Relaxed structures: WSBr

In WSBr, one W atom in 8 was replaced by V, Nb or Re. All runs used one cell of 24 atoms, in which the atoms and the lattice relaxed.

V substituting for W in WSBr (F-43m), 1 in 8, spin-polarized, relaxed in PBE (GPAW):
24
Lattice="-5.0602 -5.0602 -0.0293 -4.9936 4.9936 0 -0.0294 -0.0294 -10.0673" pbc="T T T"
W -4.08 -1.045 -9.096
W -6.039 0.914 -9.096
Br -3.788 -3.788 -8.788
Br -1.352 -1.352 -8.794
S -6.397 -1.404 -8.749
S -3.723 1.271 -8.738
Br -3.773 -1.351 -6.374
Br -6.344 1.22 -6.374
S -1.322 1.246 -6.332
S -3.747 3.672 -6.332
W -4.063 -4.063 -6.046
V -1.013 -1.013 -6.036
W -6.003 -4.109 -4.056
W -9.103 -1.01 -4.056
S -1.369 -1.369 -3.777
S -3.697 -3.697 -3.733
Br -6.332 -1.338 -3.746
Br -3.713 1.281 -3.727
Br -6.346 -3.772 -1.326
Br -8.766 -1.352 -1.326
S -3.695 -1.364 -1.349
S -6.358 1.299 -1.349
W -6.01 -1.017 -0.998
W -4.044 0.95 -0.989

Nb substituting for W in WSBr (F-43m), 1 in 8, spin-polarized, relaxed in PBE (GPAW):
24
Lattice="-5.0864 -5.0864 -0.0368 -5.0079 5.0079 0 -0.0368 -0.0368 -10.1147" pbc="T T T"
W -4.119 -1.068 -9.161
W -6.075 0.889 -9.161
Br -1.379 -1.379 -8.883
Br -3.814 -3.814 -8.834
S -6.437 -1.429 -8.816
S -3.76 1.248 -8.795
S -6.404 -3.761 -6.382
S -8.769 -1.397 -6.382
Br -3.832 -1.367 -6.423
Br -6.375 1.176 -6.423
W -4.085 -4.085 -6.082
Nb -1.04 -1.04 -6.071
W -6.03 -4.125 -4.067
W -9.133 -1.022 -4.067
S -3.712 -3.712 -3.768
Br -6.362 -1.354 -3.755
S -1.362 -1.362 -3.701
Br -3.72 1.287 -3.735
S -3.724 -1.377 -1.365
S -6.385 1.283 -1.365
Br -6.383 -3.793 -1.338
Br -8.801 -1.375 -1.338
W -6.04 -1.032 -1.014
W -4.069 0.939 -1.001

Re substituting for W in WSBr (F-43m), 1 in 8, spin-polarized, relaxed in PBE (GPAW):
24
Lattice="-5.0619 -5.0619 -0.0165 -5.0333 5.0333 0 -0.0166 -0.0166 -10.0531" pbc="T T T"
W -4.083 -1.009 -9.075
W -6.042 0.951 -9.075
Br -3.762 -3.762 -8.765
S -6.398 -1.365 -8.729
Br -1.325 -1.325 -8.733
S -3.727 1.306 -8.721
S -1.338 1.304 -6.357
S -3.729 3.696 -6.357
Br -3.753 -1.339 -6.335
Br -6.372 1.281 -6.335
W -4.094 -4.094 -6.02
Re -0.992 -0.992 -6.013
W -0.987 0.97 -4.055
W -4.063 4.046 -4.055
S -3.739 -3.739 -3.714
Br -6.366 -1.333 -3.732
S -1.338 -1.338 -3.726
Br -3.74 1.294 -3.734
Br -6.366 -3.756 -1.319
Br -8.789 -1.333 -1.319
S -3.71 -1.344 -1.339
S -6.377 1.323 -1.339
W -6.026 -0.993 -0.99
W -4.063 0.97 -0.983
